Relaxed structures: WMoSe2Te2

In WMoSe2Te2, every W atom was replaced by Nb, Sn, Hf or Ta. Each began in the structure of WMoSe2Te2, and the atoms and the lattice relaxed within its symmetry.

SnMoSe2Te2 (P-6m2), unstable to distortion according to a learned potential, relaxed in rev-vdW-DF2 (VASP):
{"group": "P-6m2", "cell": {"a": 3.684, "c": 12.832}, "sites": [["Mo", "1b", 0, 0, 0.5], ["Se", "2g", 0, 0, 0.1369], ["Sn", "1e", "2/3", "1/3", 0], ["Te", "2i", "2/3", "1/3", 0.363]]}

TaMoSe2Te2 (P-6m2), relaxed in rev-vdW-DF2 (VASP):
{"group": "P-6m2", "cell": {"a": 3.484, "c": 13.453}, "sites": [["Mo", "1b", 0, 0, 0.5], ["Se", "2g", 0, 0, 0.1242], ["Ta", "1e", "2/3", "1/3", 0], ["Te", "2i", "2/3", "1/3", 0.3634]]}
